Computed properties of GeV2C2Sn (I-4m2)

This crystal was modelled from GeSi2C2Sn (I-4m2; itself made from SiC by substitution) by replacing Si by V.

How was it computed?
Structure relaxed by r2SCAN in a DFT program. Relaxed separately: the hybrid HSE06.

Computing times, on virtual CPUs of a shared AMD EPYC server
Method | k-points | One run
r2SCAN | 12×12×12 | 84 s on 2 CPUs
r2SCAN (second run) | 12×12×12 | 1.7 min on 1 CPU
HSE06 | 10×10×10 | 2.7 min on 16 CPUs
HISS | 10×10×10 | 1.8 min on 16 CPUs
PBEsol+DMFT (w2dynamics) | 10×10×10 | not given
One run is the wall time to compute the 6-atom cell from scratch, at fixed geometry with those k-points, plus any analysis of its bands, orbitals and charges, which differs between methods. DMFT's k-points and times are for primitive cells, which can have fewer atoms, and one run covers its bands and all the iterations of its loop.

A machine-learned potential finds that this structure, once disturbed, distorts and gains at least 135 meV per atom. r2SCAN tends to overstate a metal's moments. The formation energy's elemental references include diamond-cubic C. HSE06 tends to make a metal's bands too wide and its moments too large, so a GGA is often nearer to measurement. The density of states is a broadened average over interpolated bands, and can be 20% or more from the value at the Fermi level itself. Bulk GeV2C2Sn was computed with parallel spins. At its relaxed geometry under PBEsol, the lower of two antiparallel starts ends within 15 meV per magnetic atom, so the true order is left open. That test may not hold for r2SCAN, which finds much larger moments.

Where are the atoms?
The crystal is tetragonal (I-4m2). Its primitive cell in JSON:
{"lattice_angstrom": [[0.0, -3.3482, 0.0], [-3.3482, 0.0, 0.0], [1.6741, -1.6741, -8.7327]], "species": ["C", "C", "V", "V", "Ge", "Sn"], "fractional": [[0.8292, 0.1708, 0.3415], [0.1708, 0.8292, 0.6585], [0.1116, 0.3884, 0.7769], [0.3884, 0.1116, 0.2231], [0.5, 0.5, 0.0], [0.75, 0.75, 0.5]]}

What does the calculation predict?
Formation energy (eV/atom): r2SCAN gives 0.538, HSE06 gives 0.522
Spin moment per atom (μB): r2SCAN gives 0.58, HSE06 gives 0.62
Volume per atom (Å³): r2SCAN gives 16.32, HSE06 gives 16.41
Density of states at E_F (states/eV per atom): r2SCAN gives 0.59, HSE06 gives 0.26

It has no band gap in r2SCAN, and the states at the Fermi level are mainly V d. It has none in HSE06 or HISS either. PBEsol in a DFT program disagrees on the formation energy, giving 0.690 eV/atom. Dynamical mean-field theory (PBEsol+DMFT in w2dynamics; U = 4.9 eV and J = 0.64 eV on V d) describes the paramagnet at 600 K. Such results depend on U and J. The paramagnet is a metal whose quasiparticles are damped, so its mass enhancement is rough. It has a mass enhancement of 2.2 and unscreened d moments of up to 1.1 μB.

What is known of its stability?
At 0 K, the machine-learned potential PET-OMat-S finds it unstable, with imaginary vibration at the zone centre (down to 36i cm⁻¹). In r2SCAN it is unstable against its elements.